Relaxed structures: MgPbF6

Films of MgPbF6 with (11-20) faces were cut to different thicknesses. Each has the bulk's composition, and bare surfaces. The in-plane lattice was held at the bulk's, and all atoms relaxed.

MgPbF6 (R-3), relaxed in r2SCAN:
{"group": "R-3", "cell": {"a": 5.185, "c": 14.164}, "sites": [["F", "18f", 0.0092, 0.3714, 0.2482], ["Mg", "3b", 0, 0, 0.5], ["Pb", "3a", 0, 0, 0]]}

MgPbF6 (R-3), relaxed in PBEsol:
{"group": "R-3", "cell": {"a": 5.303, "c": 14.125}, "sites": [["F", "18f", 0.0084, 0.3827, 0.2482], ["Mg", "3b", 0, 0, 0.5], ["Pb", "3a", 0, 0, 0]]}

MgPbF6 (R-3), relaxed in HSE06:
{"group": "R-3", "cell": {"a": 5.449, "c": 14.023}, "sites": [["F", "18f", 0.0062, 0.5969, 0.2486], ["Mg", "3b", 0, 0, 0.5], ["Pb", "3a", 0, 0, 0]]}

The (11-20) surface of MgPbF6 (R-3), 5.3 Å film, relaxed in r2SCAN:
16
Lattice="7.6242 -0.0938 0 -0.5054 5.5679 0 0 0 17.7249" pbc="T T F"
F 3.986 4.036 5.996
F 6.046 2.441 6.993
F 2.016 2.618 7.131
Mg 0.218 2.596 7.692
Pb 4.162 3.178 7.77
F 5.264 5.118 8.164
F 0.164 4.312 8.481
F 3.676 1.304 8.572
F -0.117 1.433 9.153
F 2.89 3.993 9.244
F 5.415 3.093 9.561
Mg 3.342 0.141 10.033
Pb 6.517 5.033 9.955
F 1.543 0.119 10.594
F 5.137 0.203 10.732
F 6.692 4.175 11.729

The (11-20) surface of MgPbF6 (R-3), 5.3 Å film, relaxed in PBEsol:
16
Lattice="7.724 0 0 -0.4432 5.5987 0 0 0 17.7249" pbc="T T F"
F 4.054 4.072 5.995
F 6.18 2.543 6.987
F 2.078 2.644 7.157
Mg 0.267 2.605 7.694
Pb 4.279 3.249 7.787
F 5.391 5.204 8.139
F 0.212 4.326 8.486
F 3.789 1.373 8.589
F 7.575 1.426 9.136
F 2.985 4.072 9.239
F 5.53 3.194 9.586
Pb 6.642 5.149 9.938
Mg 3.373 0.195 10.031
F 1.562 0.155 10.567
F 5.184 0.256 10.738
F 6.867 4.326 11.73

The (11-20) surface of MgPbF6 (R-3), 5.3 Å film, relaxed in HSE06:
16
Lattice="7.8375 0.13 0 -0.3554 5.6234 0 0 0 17.7249" pbc="T T F"
F 4.127 4.079 6.018
F 6.343 2.687 7.024
F 2.116 2.615 7.202
Mg 0.332 2.573 7.71
Pb 4.449 3.344 7.804
F 5.584 5.278 8.108
F 3.95 1.524 8.639
F 0.255 4.236 8.607
F 7.629 1.482 9.086
F 3.131 4.264 9.118
F 5.639 3.352 9.617
Pb 6.774 5.286 9.921
Mg 3.409 0.304 10.015
F 1.625 0.262 10.523
F 5.236 0.32 10.701
F 7.096 4.551 11.707

The (11-20) surface of MgPbF6 (R-3), 8.0 Å film, relaxed in r2SCAN:
24
Lattice="7.6242 -0.0938 0 -0.5054 5.5679 0 0 0 20.3762" pbc="T T F"
F 3.946 4.368 6.413
F 5.694 2.174 6.605
F 1.682 2.671 7.064
Pb 3.8 2.807 7.635
Mg 7.25 2.746 7.719
F 0.029 4.625 8.387
F 3.423 0.966 8.461
F 5.539 3.041 8.849
F 0.296 1.748 9.142
F 2.975 3.862 9.242
F 5.677 0.038 9.57
Pb 0 0 10.188
Mg 3.812 -0.047 10.188
F 1.442 5.436 10.806
F 4.144 1.612 11.135
F 6.823 3.726 11.235
F 1.58 2.433 11.527
F 3.695 4.508 11.915
F 7.09 0.849 11.99
Mg -0.132 2.728 12.657
Pb 3.318 2.667 12.741
F 5.437 2.803 13.312
F 1.424 3.3 13.771
F 3.173 1.106 13.964

The (11-20) surface of MgPbF6 (R-3), 8.0 Å film, relaxed in PBEsol:
24
Lattice="7.724 0 0 -0.4432 5.5987 0 0 0 20.3762" pbc="T T F"
F 4.042 4.42 6.358
F 5.771 2.235 6.587
F 1.788 2.688 7.033
Pb 3.858 2.871 7.606
Mg 7.26 2.838 7.735
F 0.036 4.603 8.388
F 3.528 1.018 8.454
F 5.598 3.12 8.846
F 0.315 1.728 9.089
F 3.057 3.958 9.214
F 5.764 0.104 9.6
Pb 0 0 10.188
Mg 3.862 0 10.188
F 1.516 5.495 10.776
F 4.224 1.641 11.162
F 6.966 3.871 11.287
F 1.683 2.479 11.53
F 3.752 4.581 11.922
F 7.245 0.996 11.988
Mg 0.021 2.761 12.641
Pb 3.423 2.727 12.771
F 5.492 2.911 13.344
F 1.51 3.364 13.789
F 3.238 1.179 14.018

The (11-20) surface of MgPbF6 (R-3), 10.6 Å film, relaxed in r2SCAN:
32
Lattice="7.6242 -0.0938 0 -0.5054 5.5679 0 0 0 23.0275" pbc="T T F"
F 3.931 4.418 6.432
F 5.659 2.19 6.632
F 1.668 2.68 7.069
Pb 3.77 2.852 7.642
Mg 7.222 2.694 7.768
F 0.035 4.562 8.431
F 3.4 1.003 8.454
F 5.502 3.057 8.878
F 0.299 1.678 9.158
F 2.921 3.897 9.251
F 5.653 0.075 9.539
Mg 3.782 0.017 10.157
Pb 7.074 5.393 10.219
F 1.93 -0.001 10.818
F 4.081 1.718 11.123
F 6.809 3.628 11.246
F 3.869 4.583 11.782
F 7.102 0.925 11.904
F 1.63 2.738 12.21
Pb 3.604 2.818 12.809
Mg -0.223 2.72 12.87
F 5.531 2.568 13.488
F 0.133 4.407 13.777
F 3.261 1.059 13.869
F 5.176 5.154 14.15
F 0.16 1.734 14.573
F 3.019 3.743 14.596
Mg 3.456 5.517 15.26
Pb 6.908 5.359 15.385
F 1.891 0.057 15.958
F 5.525 0.453 16.395
F 6.748 3.793 16.596

The (11-20) surface of MgPbF6 (R-3), 10.6 Å film, relaxed in PBEsol:
32
Lattice="7.724 0 0 -0.4432 5.5987 0 0 0 23.0275" pbc="T T F"
F 5.617 2.216 6.611
F 4.224 4.62 6.621
F 1.9 2.696 6.807
Pb 3.778 2.936 7.619
Mg 7.021 2.746 7.829
F 0 4.441 8.414
F 3.422 1.092 8.511
F 0.313 1.557 8.901
F 5.468 3.055 8.956
F 2.921 3.981 9.244
F 5.733 0.112 9.56
Mg 3.826 0.053 10.143
Pb 7.255 5.517 10.17
F 1.937 0.063 10.784
F 4.141 1.7 11.227
F 7.005 3.757 11.221
F 7.223 1.1 11.801
F 3.917 4.641 11.807
F 1.703 2.736 12.243
Mg -0.185 2.746 12.884
Pb 3.666 2.881 12.857
F 5.631 2.688 13.468
F 0.276 4.417 13.783
F 3.327 1.242 14.126
F 5.454 5.343 14.071
F 0.218 1.708 14.517
F 3.197 3.957 14.614
Mg 4.344 0.054 15.198
Pb 7.144 5.462 15.409
F 1.74 0.103 16.22
F 5.747 0.583 16.417
F 6.698 3.778 16.407

The (11-20) surface of MgPbF6 (R-3), 13.3 Å film, relaxed in r2SCAN:
40
Lattice="7.6242 -0.0938 0 -0.5054 5.5679 0 0 0 25.6788" pbc="T T F"
F 3.912 4.405 6.485
F 5.626 2.172 6.655
F 1.644 2.67 7.09
Pb 3.736 2.822 7.674
Mg 7.179 2.717 7.787
F 0.002 4.591 8.436
F 3.369 0.98 8.506
F 5.475 3.049 8.897
F 0.288 1.725 9.184
F 2.89 3.861 9.291
F 5.639 0.071 9.541
Mg 3.781 -0.037 10.206
Pb 7.063 5.438 10.226
F 1.913 0.016 10.848
F 4.101 1.659 11.166
F 6.799 3.661 11.227
F 3.9 4.514 11.813
F 7.042 0.956 11.915
F 1.599 2.768 12.169
Pb 3.559 2.737 12.839
Mg -0.253 2.784 12.839
F 5.52 2.706 13.51
F 0.077 4.518 13.764
F 3.218 0.96 13.866
F 0.32 1.813 14.452
F 3.018 3.815 14.513
F 5.206 5.458 14.831
Pb 0.056 0.036 15.453
Mg 3.338 5.511 15.473
F 1.48 5.403 16.138
F 4.229 1.613 16.388
F 6.831 3.749 16.495
F 1.643 2.425 16.782
F 7.117 0.883 17.243
F 3.75 4.494 17.173
Mg -0.06 2.757 17.892
Pb 3.383 2.652 18.004
F 5.475 2.804 18.589
F 1.492 3.302 19.024
F 3.206 1.069 19.194

The (11-20) surface of MgPbF6 (R-3), 13.3 Å film, relaxed in PBEsol:
40
Lattice="7.724 0 0 -0.4432 5.5987 0 0 0 25.6788" pbc="T T F"
F 5.625 2.196 6.616
F 4.185 4.565 6.578
F 1.873 2.665 6.822
Pb 3.767 2.899 7.612
Mg 7.022 2.783 7.819
F -0.016 4.494 8.394
F 3.428 1.055 8.506
F 0.313 1.63 8.941
F 5.46 3.079 8.938
F 2.898 3.954 9.224
F 5.738 0.135 9.537
Mg 3.391 5.598 10.148
Pb 7.253 5.562 10.16
F 1.933 0.071 10.786
F 4.146 1.666 11.187
F 6.998 3.79 11.194
F 7.199 1.093 11.836
F 3.975 4.548 11.758
F 1.653 2.813 12.223
Mg -0.222 2.799 12.839
Pb 3.64 2.799 12.839
F 5.628 2.785 13.456
F 0.082 4.506 13.843
F 3.306 1.05 13.921
F 0.282 1.808 14.484
F 3.135 3.933 14.492
F 5.348 5.528 14.893
Pb 0.028 0.037 15.519
Mg 3.89 0.001 15.531
F 1.543 5.464 16.142
F 4.383 1.644 16.455
F 1.82 2.52 16.741
F 6.968 3.969 16.738
F 3.853 4.544 17.173
F 7.297 1.104 17.285
Mg 0.259 2.816 17.86
Pb 3.514 2.699 18.067
F 5.407 2.934 18.856
F 3.095 1.034 19.101
F 1.656 3.403 19.063
